Relaxed structures from a DFT study of interstitial Mo in Ga2O3 (C2/m)

They can include metastable forms and reference structures, such as a clean host or a free molecule. Learned potentials proposed many of the starting structures, and made any amorphous part.

A periodic cell (Ga32MoO48, charge +3, net moment 3 μB), relaxed in DD-RSH-CAM:
81
Lattice="7.5168 1.5199 -5.6385 -6.1282 7.5993 -0.0024 4.7396 7.5993 5.6432" pbc="T T T"
O 3.396 6.055 -5.274
Ga 5.305 3.062 -4.696
Ga 5.286 6.04 -4.589
O 7.184 3.015 -4.26
O 1.06 7.594 -4.277
Ga 8.137 4.548 -3.989
Ga 2.024 6.062 -4.016
Ga 2.041 9.106 -3.992
O 4.863 1.506 -3.633
O 5.002 4.503 -3.427
O 4.908 7.519 -3.409
O 2.556 3.035 -2.164
O 2.464 6.074 -2.236
O 8.583 7.605 -2.218
O 2.498 9.111 -2.21
O 2.487 12.151 -2.222
Ga -0.94 9.117 -1.936
Ga 5.503 7.536 -1.701
Ga 5.517 10.654 -1.746
Ga 5.396 4.515 -1.643
Ga -0.738 6.108 -1.639
O 0.282 4.604 -1.379
O 6.39 12.196 -1.388
O 6.409 6.005 -1.342
O 0.208 7.718 -1.302
O 6.378 9.098 -1.333
O 0.215 10.514 -1.304
Ga 2.182 4.573 -1.066
Ga 8.307 6.073 -1.072
Ga 2.252 7.564 -1.129
Ga 2.277 10.661 -1.114
Ga 2.169 1.524 -1.004
Ga 8.285 9.086 -1.013
O 4.029 4.612 -0.371
O -2.09 6.054 -0.365
O 4.135 7.593 -0.393
O -2.013 9.132 -0.374
O 10.206 9.106 -0.431
O 4.148 10.633 -0.408
O 4.064 13.652 -0.379
O 8.162 7.55 0.332
O 2.109 9.139 0.332
O 1.994 3.049 0.375
O 2.023 6.175 0.352
O -4.122 7.603 0.368
Mo 0.021 9.129 0.379
O 8.153 10.671 0.35
O 2.037 12.095 0.381
Ga 4.301 9.123 0.727
Ga 3.926 15.164 0.945
Ga 3.912 6.077 0.993
Ga 3.901 12.196 1.034
Ga -2.344 7.5 1.113
Ga -2.363 10.73 1.13
O -0.455 10.755 1.342
O -0.32 4.554 1.354
O 5.798 6.135 1.411
O -0.439 7.512 1.362
O 5.971 9.121 1.419
O 5.787 12.113 1.403
Ga 0.659 6.071 1.643
Ga 6.909 7.572 1.697
Ga 6.899 10.676 1.7
Ga 0.641 12.183 1.654
O 3.5 4.662 2.224
O 3.524 7.786 2.214
O -2.578 9.119 2.172
Ga 2.2 9.152 2.2
O 3.522 10.515 2.239
O 3.609 13.696 2.211
O 1.118 12.147 3.416
O 1.059 9.126 3.521
O 1.178 15.217 3.472
Ga 4.098 7.611 4.009
Ga 4.088 10.676 4.038
Ga -2.104 12.187 3.972
O -1.094 13.688 4.249
O 5.036 9.143 4.292
Ga 0.753 10.681 4.634
Ga 0.816 13.663 4.573
O 2.695 10.647 5.265

A periodic cell (Ga32MoO48, charge +4, net moment 2 μB), relaxed in HSE06:
81
Lattice="7.5168 1.5199 -5.6385 -6.1282 7.5993 -0.0024 4.7396 7.5993 5.6432" pbc="T T T"
O 3.423 6.089 -5.28
Ga 5.359 3.086 -4.665
Ga 5.306 6.075 -4.57
O 7.263 3.08 -4.311
O 1.107 7.588 -4.273
Ga 2.073 6.067 -3.995
Ga 8.139 4.646 -3.941
Ga 2.003 9.125 -3.897
O 5.07 1.534 -3.551
O 5.015 4.532 -3.419
O 4.924 7.57 -3.412
Ga 4.007 1.532 -2.174
O 2.663 2.912 -2.191
O 2.591 6.037 -2.236
O 8.626 7.668 -2.221
O 2.619 9.135 -2.183
O 2.59 12.224 -2.222
Ga 5.508 7.553 -1.694
Ga 5.516 10.676 -1.741
Ga 5.459 4.501 -1.642
Ga -0.662 6.162 -1.645
O 0.336 4.603 -1.421
O 6.415 12.212 -1.371
O 6.439 6.032 -1.344
O 0.349 7.681 -1.296
O 6.383 9.121 -1.322
O 0.353 10.584 -1.301
Ga 8.342 6.124 -1.069
Ga 2.292 7.554 -1.149
Ga 2.301 10.722 -1.126
Ga 2.221 4.605 -1.013
Ga 8.292 9.117 -0.983
Ga 1.879 1.539 -0.732
O 4.077 4.555 -0.352
O -2.052 6.125 -0.375
O 4.148 7.593 -0.372
O 10.219 9.132 -0.39
O 4.158 10.671 -0.383
O 4.101 13.706 -0.361
O -2.037 9.138 -0.337
Mo 0.004 9.141 0.01
O 2.03 9.143 0.339
O 1.985 3.095 0.377
O 2.052 6.138 0.358
O -4.153 7.608 0.386
O 8.179 7.592 0.358
O 8.174 10.67 0.385
O 2.055 12.149 0.374
Ga 4.282 9.143 0.732
Ga 3.915 6.087 1.017
Ga 3.895 12.222 1.04
Ga 3.969 15.18 0.993
Ga -2.31 7.552 1.136
Ga -2.3 10.736 1.158
O -0.309 4.646 1.346
O -0.367 7.69 1.3
O -0.362 10.609 1.294
O 5.802 6.085 1.426
O 5.946 9.111 1.442
O 5.789 12.139 1.434
Ga 0.667 6.18 1.641
Ga 6.865 7.537 1.648
Ga 0.664 12.12 1.642
Ga 6.854 10.686 1.658
O 3.537 4.657 2.241
O 3.489 7.777 2.193
O -2.618 9.148 2.184
Ga 2.149 9.154 2.176
O 3.485 10.53 2.209
O 3.586 13.715 2.229
O 1.159 12.161 3.41
O 1.276 15.351 3.439
O 1.058 9.145 3.533
Ga 4.036 7.6 3.989
Ga 4.023 10.744 4.003
Ga -2.065 12.216 3.996
O 4.945 9.172 4.212
O -1.037 13.741 4.21
Ga 0.777 10.694 4.641
Ga 0.854 13.653 4.602
O 2.697 10.686 5.28

A periodic cell (Ga32MoO48, charge +6), relaxed in r2SCAN:
81
Lattice="7.5168 1.5199 -5.6385 -6.1282 7.5993 -0.0024 4.7396 7.5993 5.6432" pbc="T T T"
O 3.447 6.059 -5.29
Ga 5.259 2.97 -4.593
Ga 5.277 6.157 -4.575
O 7.305 3.196 -4.381
O 1.189 7.784 -4.3
Ga 2.062 6.219 -3.988
Ga 2.288 9.255 -3.99
O 4.993 1.541 -3.399
O 5.237 4.561 -3.402
O 4.992 7.617 -3.434
Ga 7.301 4.573 -3.041
O 2.719 6.181 -2.28
O 8.765 7.563 -2.199
O 2.635 9.223 -2.199
O 2.599 3.067 -2.15
O 2.688 12.19 -2.074
Ga 5.521 7.591 -1.669
Ga -0.491 9.159 -1.676
Ga 5.345 10.554 -1.718
Ga -0.653 6.139 -1.638
Ga 5.313 4.563 -1.485
O 6.515 5.992 -1.525
O 0.432 10.776 -1.533
O 6.238 12.15 -1.508
O 0.412 7.605 -1.367
O 6.499 9.137 -1.399
O 0.376 4.522 -1.314
Ga 2.61 1.376 -1.244
Ga 2.39 4.746 -1.174
Ga 2.313 7.682 -1.066
Ga 8.379 9.071 -1.065
Ga 8.453 6.104 -0.916
Ga 2.34 10.665 -0.905
Ga 7.874 12.151 -0.797
O -1.991 6.019 -0.364
O 4.183 7.587 -0.355
O -1.862 9.158 -0.374
O 10.25 9.201 -0.374
O -1.737 3.034 -0.339
Mo 0.291 2.999 -0.277
O 4.037 4.48 -0.26
O 4.187 10.625 -0.291
O 4.177 13.745 -0.266
O -3.981 7.647 0.249
O 2.09 6.075 0.292
O 8.238 7.626 0.349
O 1.91 3.002 0.394
O 2.096 9.13 0.37
O 8.171 10.701 0.396
O 2.117 12.179 0.458
Ga -2.102 7.585 1.037
Ga 4.033 9.103 1.021
Ga 3.925 6.124 1.1
Ga 4.042 12.195 1.058
Ga 4.01 15.223 1.1
Ga -2.137 10.632 1.171
O -0.216 4.416 1.26
O 5.847 6.055 1.31
O -0.243 10.609 1.316
O -0.218 7.497 1.4
O 5.902 9.093 1.438
O 5.946 12.222 1.357
Ga 6.87 7.558 1.592
Ga 0.701 9.051 1.603
Ga 0.689 12.152 1.641
Ga 0.834 5.986 1.66
Ga 6.795 10.645 1.723
O -2.57 9.076 2.139
O 3.53 4.584 2.178
O 3.581 7.647 2.229
O 3.781 10.644 2.191
O 3.709 13.683 2.244
O 1.303 15.062 3.342
O 1.234 9.26 3.443
Ga 2.568 10.617 3.462
O 1.239 11.985 3.462
Ga -2.184 12.214 3.941
Ga 4.074 7.558 3.977
O -1.027 13.649 4.206
O 5.123 9.143 4.306
Ga 0.848 13.67 4.601

A periodic cell (Ga32MoO48, charge +5, atomic moments summing to 1 μB), relaxed in r2SCAN:
81
Lattice="7.5168 1.5199 -5.6385 -6.1282 7.5993 -0.0024 4.7396 7.5993 5.6432" pbc="T T T"
O 3.44 6.047 -5.282
Ga 5.703 3.063 -4.889
Ga 5.283 6.149 -4.6
O 7.362 3.025 -4.18
O 1.057 7.589 -4.216
Ga 2.068 6.042 -3.995
Ga 2.134 9.035 -3.99
O 4.879 1.688 -3.467
O 4.877 4.456 -3.452
Ga 3.552 3.074 -3.437
O 4.947 7.647 -3.411
O 2.577 6.077 -2.23
O 8.748 7.54 -2.243
O 2.654 9.267 -2.185
Ga 3.983 10.65 -2.196
O 2.65 12.034 -2.173
O 2.423 3.065 -2.105
Ga -0.715 9.105 -1.663
Ga 5.396 4.684 -1.646
Ga -0.679 6.138 -1.637
Ga 5.454 7.683 -1.646
Ga 5.44 13.627 -1.643
O 0.17 10.696 -1.454
O 0.29 4.614 -1.379
O 6.467 6.135 -1.423
O 0.36 7.659 -1.432
O 6.48 9.218 -1.274
O 6.464 12.081 -1.271
Ga 8.454 9.057 -1.169
Ga 2.159 1.521 -0.973
Ga 2.163 4.611 -0.993
Ga 8.348 6.113 -1.015
Ga 2.243 7.574 -1.039
Ga 1.832 10.657 -0.747
O 4.083 4.617 -0.352
O -2.03 6.1 -0.355
O 4.083 7.675 -0.357
O -2.042 9.126 -0.395
O 10.275 9.118 -0.366
O 4.18 10.665 -0.355
O 4.082 13.659 -0.333
Mo 6.13 10.66 0.006
O -4.079 7.584 0.346
O 8.181 7.663 0.338
O 2.047 3.077 0.387
O 2.034 6.101 0.351
O 1.978 9.142 0.39
O 8.076 10.656 0.365
O 1.989 12.204 0.373
Ga -2.159 7.591 0.983
Ga -2.157 10.682 0.968
Ga 3.916 15.206 1.02
Ga 3.908 6.071 1.072
Ga 3.798 9.063 1.145
Ga 3.809 12.265 1.179
O 5.813 6.179 1.339
O 5.793 9.237 1.276
O -0.258 10.684 1.324
O 5.781 12.106 1.279
O -0.35 4.543 1.431
O -0.286 7.588 1.378
Ga 0.687 6.066 1.638
Ga 6.82 7.691 1.643
Ga 0.728 3.098 1.662
Ga 0.612 9.128 1.744
Ga 0.616 12.254 1.689
O -2.422 9.137 2.096
O 3.612 4.524 2.224
O 3.522 7.567 2.234
O 3.516 10.661 2.178
O 3.514 13.782 2.249
O 1.218 12.233 3.407
O 1.127 15.277 3.414
O 1.226 9.142 3.471
Ga 4.128 10.674 3.905
Ga 4.126 7.546 3.951
O 4.997 9.116 4.32
O -1.071 13.62 4.3
Ga 0.943 10.742 4.504
Ga 0.832 13.731 4.565
O 2.766 10.658 5.259

A periodic cell (Ga32MoO48, charge +4, atomic moments summing to 1.9 μB), relaxed in r2SCAN:
81
Lattice="7.5168 1.5199 -5.6385 -6.1282 7.5993 -0.0024 4.7396 7.5993 5.6432" pbc="T T T"
O 3.44 6.069 -5.271
Ga 5.669 3.063 -4.914
Ga 5.282 6.144 -4.598
O 7.334 3.031 -4.191
O 1.055 7.597 -4.214
Ga 2.055 6.038 -3.997
Ga 2.122 9.051 -3.99
O 4.871 1.686 -3.457
Ga 3.532 3.076 -3.475
O 4.868 4.462 -3.44
O 4.952 7.644 -3.414
O 2.57 6.078 -2.231
O 8.745 7.552 -2.235
O 2.665 9.261 -2.196
Ga 4.002 10.65 -2.167
O 2.662 12.04 -2.181
O 2.441 3.063 -2.107
Ga -0.708 9.113 -1.663
Ga 5.409 4.67 -1.645
Ga -0.681 6.135 -1.646
Ga 5.466 7.684 -1.648
O 0.291 4.613 -1.377
O 6.471 6.128 -1.423
O 0.357 7.657 -1.434
O 0.2 10.692 -1.44
O 6.492 9.2 -1.305
O 6.494 12.105 -1.311
Ga 8.437 9.075 -1.15
Ga 2.159 1.52 -0.98
Ga 2.166 4.611 -1.001
Ga 8.352 6.122 -1.01
Ga 2.244 7.576 -1.041
Ga 1.871 10.659 -0.722
O 4.088 4.609 -0.355
O -2.024 6.105 -0.354
O 4.082 7.649 -0.368
O -2.037 9.129 -0.393
O 10.285 9.101 -0.368
O 4.08 10.658 -0.317
O 4.084 13.669 -0.344
Mo 6.139 10.659 0.007
O 2.03 6.092 0.35
O -4.084 7.59 0.349
O 8.178 10.663 0.323
O 2.043 3.074 0.382
O 8.178 7.658 0.352
O 1.969 9.118 0.389
O 1.978 12.222 0.379
Ga -2.16 7.59 0.987
Ga -2.157 10.683 0.971
Ga 3.913 15.204 1.021
Ga 3.91 6.076 1.065
Ga 3.812 9.071 1.142
Ga 3.822 12.254 1.164
O 5.756 9.211 1.313
O -0.255 10.683 1.332
O 5.762 12.123 1.307
O -0.347 4.546 1.435
O 5.81 6.173 1.35
O -0.287 7.589 1.373
Ga 0.689 6.07 1.646
Ga 6.802 7.702 1.648
Ga 0.723 3.092 1.663
Ga 0.62 9.124 1.748
Ga 0.622 12.254 1.705
O -2.441 9.137 2.092
O 3.606 4.529 2.217
O 3.508 7.563 2.228
O 3.482 10.666 2.19
O 3.513 13.777 2.244
O 1.231 12.231 3.419
O 1.13 15.27 3.421
O 1.263 9.138 3.456
Ga 4.119 7.543 3.941
Ga 4.122 10.678 3.9
Ga -2.063 12.098 3.99
O 4.994 9.116 4.314
O -1.069 13.624 4.293
Ga 0.924 10.726 4.513
Ga 0.831 13.724 4.574
O 2.776 10.681 5.259

A periodic cell (Ga32MoO48, charge +5, atomic moments summing to 1 μB), relaxed in r2SCAN:
81
Lattice="7.5168 1.5199 -5.6385 -6.1282 7.5993 -0.0024 4.7396 7.5993 5.6432" pbc="T T T"
O 3.379 6.077 -5.277
Ga 5.189 2.945 -4.497
Ga 5.198 6.144 -4.468
O 7.195 3.12 -4.362
O 1.072 7.654 -4.304
Ga 2.005 6.127 -3.959
Ga 2.078 9.165 -3.994
O 4.913 4.542 -3.463
O 4.916 1.452 -3.402
O 4.897 7.659 -3.395
O 2.602 3.015 -2.181
O 2.599 6.105 -2.239
O 8.704 7.561 -2.223
O 2.513 9.154 -2.219
O 2.398 12.145 -2.097
Ga 5.526 4.553 -1.735
Ga -0.621 9.03 -1.683
Ga 5.398 10.585 -1.66
Ga -0.69 5.994 -1.643
Ga 5.439 7.616 -1.636
O 6.291 12.172 -1.468
O 6.413 6.098 -1.363
O 6.477 9.14 -1.432
O 0.329 4.443 -1.275
O 0.314 7.505 -1.335
O 0.256 10.594 -1.307
Ga 2.319 1.414 -1.172
Ga 2.334 4.612 -1.144
Ga 2.216 7.603 -1.074
Ga 8.289 6.098 -0.981
Ga 8.363 9.058 -1.03
Ga 2.157 10.595 -0.962
Ga 7.952 12.134 -0.763
O 4.15 4.54 -0.382
O 4.087 7.578 -0.354
O -1.994 9.078 -0.366
O 4.078 10.605 -0.386
O 4.074 13.688 -0.355
O -2.049 6.013 -0.335
O 10.21 9.152 -0.344
Mo 0.002 3.019 -0.007
O -4.083 7.618 0.331
O 1.956 3.018 0.356
O 2.043 6.009 0.351
O 8.162 7.58 0.362
O 2.045 9.067 0.363
O 8.106 10.62 0.383
O 2.042 12.147 0.399
Ga -1.85 10.626 0.766
Ga 3.884 6.101 1.039
Ga -2.222 7.57 1.017
Ga 3.959 9.057 0.997
Ga 3.967 12.156 0.972
Ga 3.909 15.15 1.076
O -0.339 4.463 1.278
O 5.872 12.16 1.302
O 5.769 6.017 1.438
O -0.341 7.547 1.426
O 5.837 9.057 1.371
O -0.182 10.58 1.46
Ga 6.809 7.538 1.642
Ga 0.677 6.002 1.651
Ga 0.727 8.998 1.651
Ga 6.731 10.601 1.732
Ga 0.711 12.165 1.66
O 3.732 10.611 2.114
O 3.459 4.406 2.185
O 3.548 7.595 2.237
O -2.666 9.249 2.173
Ga -4.009 10.627 2.201
O 3.619 13.601 2.225
Ga 2.597 10.605 3.433
O 1.227 15.095 3.397
O 1.261 9.23 3.457
O 1.26 11.983 3.467
Ga 4.062 7.63 4
Ga -2.135 12.236 3.987
O -1.056 13.681 4.215
O 5.082 9.169 4.365
Ga 0.827 13.665 4.622
O 2.791 10.62 5.28
